Computed properties of LaYO2BrI (Imm2)

LaYO2BrI was modelled from Y2O2BrI (P4mm) by replacing 50% of the Y by La in an ordered pattern.

We optimised the atoms and lattice with plane-wave r2SCAN+D3(BJ) in our DFT code, keeping the symmetry. For comparison we relaxed it with the hybrid HSE06+D3(BJ) (our DFT code) and rVV10 (our DFT code).

Computing times, on virtual CPUs of a shared AMD EPYC server
Method | k-points | One run
r2SCAN+D3(BJ) (our DFT code) | 4×4×4 | 64 s on 1 CPU
r2SCAN+D3(BJ) (VASP) | 4×4×4 | not given
rVV10 (our DFT code) | 4×4×4 | 47 s on 1 CPU
r2SCAN+D3(BJ)-ATM (our DFT code) | 4×4×4 | 83 s on 2 CPUs
SCAN+rVV10 (VASP) | 4×4×4 | not given
DD-r2SCANH (VASP) | 3×3×3 | not given
HSE06+D3(BJ) (our DFT code) | 3×3×3 | 74 s on 2 CPUs
One run is the wall time to compute the 12-atom cell from scratch, at fixed geometry with those k-points, plus any analysis of its bands, orbitals and charges, which differs between methods. One run of DD-r2SCANH (VASP) leaves out the run for its permittivity. Semilocal runs correct the energies, forces and stresses of HSE06+D3(BJ) (our DFT code) for a coarse k-mesh, and a single run's time leaves them out.

Spin-orbit coupling is left out of the properties listed below, though the crystal holds I. The formation energy's elemental references include the Br2 molecule and the I2 molecule. HSE06+D3(BJ) (our DFT code): In tests on layered crystals, this functional made a layer's own lattice about 1% too small, and put the layers about 3% too close. The HSE06+D3(BJ) k-mesh is coarse, which can put its gap about 0.05 eV off.

data_LaYO2BrI
_symmetry_space_group_name_H-M 'Imm2'
_symmetry_Int_Tables_number 44
_cell_length_a 5.66
_cell_length_b 5.673
_cell_length_c 17.334
_cell_angle_alpha 90
_cell_angle_beta 90
_cell_angle_gamma 90
loop_
_atom_site_label
_atom_site_fract_x
_atom_site_fract_y
_atom_site_fract_z
O1 0.2502 0.2416 0.4344
Br1 0 0.5 0.0942
Br2 0.5 0 0.0923
La1 0 0 0.0076
Y1 0 0 0.495
La2 0 0.5 0.3634
Y2 0.5 0 0.3741
I1 0 0 0.759
I2 0 0 0.2571

At 0 K, r2SCAN+D3(BJ) finds no imaginary vibration at the zone centre. Its r2SCAN+D3(BJ) energy of mixing from Y2O2BrI and La2O2BrI in the P4mm structure is +13 meV/atom.

Property | Method and value
Band gap (eV) | r2SCAN+D3(BJ) gives 4.12, HSE06+D3(BJ) gives 4.70, rVV10 gives 3.40
Formation energy (eV/atom) | r2SCAN+D3(BJ) gives −3.279, HSE06+D3(BJ) gives −3.231, rVV10 gives −3.128
Volume per atom (Å³) | r2SCAN+D3(BJ) gives 23.19, HSE06+D3(BJ) gives 21.85, rVV10 gives 23.59
Bulk modulus (GPa) | HSE06+D3(BJ) gives 42, rVV10 gives 38

In r2SCAN+D3(BJ) the gap is indirect; the valence edge is mainly I p.